Relaxed structures: Ba2Sc2Sb2P

Films of Ba2Sc2Sb2P with (100) faces were cut to different thicknesses. Each has the bulk's composition, and bare surfaces. Indices refer to the conventional cell of the ordered crystal (I4/mmm). The in-plane lattice was held at the bulk's, and all atoms relaxed.

Ba2Sc2Sb2P (I4/mmm), relaxed in PBEsol:
{"group": "I4/mmm", "cell": {"a": 4.919, "c": 17.432}, "sites": [["Ba", "4e", 0, 0, 0.1737], ["P", "2a", 0, 0, 0], ["Sb", "4e", 0, 0, 0.3843], ["Sc", "4c", 0, 0.5, 0]]}

The (100) surface of Ba2Sc2Sb2P (I4/mmm), 4.9 Å film, relaxed in r2SCAN:
14
Lattice="17.7315 0 0 0 4.9804 0 0 0 15.4599" pbc="T T F"
P 8.866 2.49 5.66
Ba 5.651 2.49 6.25
Ba 12.081 2.49 6.25
Sc 8.866 0 6.291
Sb 2.068 2.49 7.139
Sb 15.663 2.49 7.139
Sc 0 0 7.175
Sb 6.798 0 8.321
Sb 10.934 0 8.321
Sc 8.866 2.49 8.285
Ba 3.215 0 9.21
Ba 14.517 0 9.21
Sc 0 2.49 9.168
P 0 0 9.799

The (100) surface of Ba2Sc2Sb2P (I4/mmm), 4.9 Å film, relaxed in PBEsol:
14
Lattice="17.4323 0 0 0 4.9194 0 0 0 15.4599" pbc="T T F"
P 8.716 2.46 5.677
Sc 8.716 0 6.293
Ba 5.56 2.46 6.269
Ba 11.872 2.46 6.269
Sb 2.032 2.46 7.145
Sb 15.4 2.46 7.145
Sc 0 0 7.173
Sb 6.684 0 8.314
Sb 10.749 0 8.314
Sc 8.716 2.46 8.287
Ba 3.156 0 9.191
Ba 14.276 0 9.191
Sc 0 2.46 9.166
P 0 0 9.783

The (100) surface of Ba2Sc2Sb2P (I4/mmm), 7.4 Å film, relaxed in r2SCAN:
21
Lattice="17.7315 0 0 0 4.9804 0 0 0 17.9198" pbc="T T F"
P 8.866 2.49 6.258
Sc 0 0 6.491
Ba 5.682 2.49 6.455
Ba 12.049 2.49 6.455
Sb 2.003 2.49 6.593
Sb 15.728 2.49 6.593
Sc 8.866 0 6.836
P 0 0 8.96
Ba 3.033 0 8.96
Sb 6.761 0 8.96
Sb 10.97 0 8.96
Ba 14.699 0 8.96
Sc 0 2.49 8.96
Sc 8.866 2.49 8.96
Sc 8.866 0 11.084
Sb 2.003 2.49 11.327
Sb 15.728 2.49 11.327
Sc 0 0 11.429
Ba 5.682 2.49 11.465
Ba 12.049 2.49 11.465
P 8.866 2.49 11.662

The (100) surface of Ba2Sc2Sb2P (I4/mmm), 7.4 Å film, relaxed in PBEsol:
21
Lattice="17.4323 0 0 0 4.9194 0 0 0 17.9198" pbc="T T F"
P 8.716 2.46 6.277
Sc 0 0 6.51
Ba 5.598 2.46 6.514
Ba 11.834 2.46 6.514
Sb 1.96 2.46 6.632
Sb 15.472 2.46 6.632
Sc 8.716 0 6.848
P 0 0 8.96
Ba 2.996 0 8.96
Sb 6.648 0 8.96
Sb 10.785 0 8.96
Ba 14.436 0 8.96
Sc 0 2.46 8.96
Sc 8.716 2.46 8.96
Sc 8.716 0 11.071
Sb 1.96 2.46 11.288
Sb 15.472 2.46 11.288
Sc 0 0 11.409
Ba 5.598 2.46 11.405
Ba 11.834 2.46 11.405
P 8.716 2.46 11.643

The (100) surface of Ba2Sc2Sb2P (I4/mmm), 9.8 Å film, relaxed in r2SCAN:
28
Lattice="17.7315 0 0 0 4.9804 0 0 0 20.3797" pbc="T T F"
P 8.866 2.49 5.872
Ba 5.66 2.49 6.3
Ba 12.071 2.49 6.3
Sc 8.866 0 6.467
Sc 0 0 6.869
Sb 2.017 2.49 6.943
Sb 15.715 2.49 6.943
Sb 6.784 0 8.564
Sb 10.948 0 8.564
Sc 8.866 2.49 8.568
Ba 3.08 0 9.133
Ba 14.652 0 9.133
Sc 0 2.49 9.246
P 0 0 9.323
Sc 8.866 0 11.133
P 8.866 2.49 11.056
Ba 5.786 2.49 11.247
Ba 11.946 2.49 11.247
Sc 0 0 11.812
Sb 2.082 2.49 11.815
Sb 15.65 2.49 11.815
Sb 6.849 0 13.437
Sb 10.882 0 13.437
Sc 8.866 2.49 13.511
Sc 0 2.49 13.912
Ba 3.205 0 14.08
Ba 14.526 0 14.08
P 0 0 14.508

The (100) surface of Ba2Sc2Sb2P (I4/mmm), 9.8 Å film, relaxed in PBEsol:
28
Lattice="17.4323 0 0 0 4.9194 0 0 0 20.3797" pbc="T T F"
P 8.716 2.46 5.871
Ba 5.559 2.46 6.365
Ba 11.873 2.46 6.365
Sc 8.716 0 6.469
Sc 0 0 6.934
Sb 1.974 2.46 7.038
Sb 15.459 2.46 7.038
Sc 8.716 2.46 8.544
Sb 6.679 0 8.569
Sb 10.754 0 8.569
Ba 3.039 0 9.197
Ba 14.394 0 9.197
Sc 0 2.46 9.335
P 0 0 9.372
Sc 8.716 0 11.045
P 8.716 2.46 11.008
Ba 5.678 2.46 11.183
Ba 11.755 2.46 11.183
Sc 0 0 11.836
Sb 2.037 2.46 11.811
Sb 15.395 2.46 11.811
Sb 6.742 0 13.342
Sb 10.69 0 13.342
Sc 8.716 2.46 13.445
Sc 0 2.46 13.911
Ba 3.157 0 14.015
Ba 14.275 0 14.015
P 0 0 14.509

The (100) surface of Ba2Sc2Sb2P (I4/mmm), 12.3 Å film, relaxed in r2SCAN:
35
Lattice="17.7315 0 0 0 4.9804 0 0 0 22.8397" pbc="T T F"
P 8.866 2.49 6.215
Ba 5.719 2.49 6.424
Ba 12.012 2.49 6.424
Sc 0 0 6.488
Sb 2.012 2.49 6.619
Sb 15.72 2.49 6.619
Sc 8.866 0 6.799
P 0 0 8.936
Ba 3.059 0 8.875
Sb 6.783 0 8.907
Sb 10.948 0 8.907
Ba 14.672 0 8.875
Sc 8.866 2.49 8.907
Sc 0 2.49 8.953
Sc 0 0 11.42
Sc 8.866 0 11.42
Sb 2.055 2.49 11.42
Ba 5.784 2.49 11.42
P 8.866 2.49 11.42
Ba 11.947 2.49 11.42
Sb 15.677 2.49 11.42
P 0 0 13.904
Sb 6.783 0 13.933
Sb 10.948 0 13.933
Sc 0 2.49 13.887
Sc 8.866 2.49 13.932
Ba 3.059 0 13.964
Ba 14.672 0 13.964
Sc 8.866 0 16.04
Sb 2.012 2.49 16.22
Sb 15.72 2.49 16.22
Sc 0 0 16.351
Ba 5.719 2.49 16.416
Ba 12.012 2.49 16.416
P 8.866 2.49 16.625

The (100) surface of Ba2Sc2Sb2P (I4/mmm), 12.3 Å film, relaxed in PBEsol:
35
Lattice="17.4323 0 0 0 4.9194 0 0 0 22.8397" pbc="T T F"
P 8.716 2.46 6.258
Sc 0 0 6.531
Ba 5.621 2.46 6.543
Ba 11.811 2.46 6.543
Sb 1.972 2.46 6.7
Sb 15.46 2.46 6.7
Sc 8.716 0 6.85
Ba 3.016 0 8.935
Ba 14.416 0 8.935
Sc 8.716 2.46 8.932
P 0 0 8.959
Sb 6.677 0 8.954
Sb 10.755 0 8.954
Sc 0 2.46 9.013
Sc 0 0 11.42
Sc 8.716 0 11.42
Sb 2.009 2.46 11.42
Ba 5.682 2.46 11.42
P 8.716 2.46 11.42
Ba 11.751 2.46 11.42
Sb 15.423 2.46 11.42
Sc 0 2.46 13.827
P 0 0 13.88
Ba 3.016 0 13.905
Sb 6.677 0 13.885
Sb 10.755 0 13.885
Ba 14.416 0 13.905
Sc 8.716 2.46 13.907
Sc 8.716 0 15.989
Sb 1.972 2.46 16.139
Sb 15.46 2.46 16.139
Sc 0 0 16.309
Ba 5.621 2.46 16.296
Ba 11.811 2.46 16.296
P 8.716 2.46 16.582
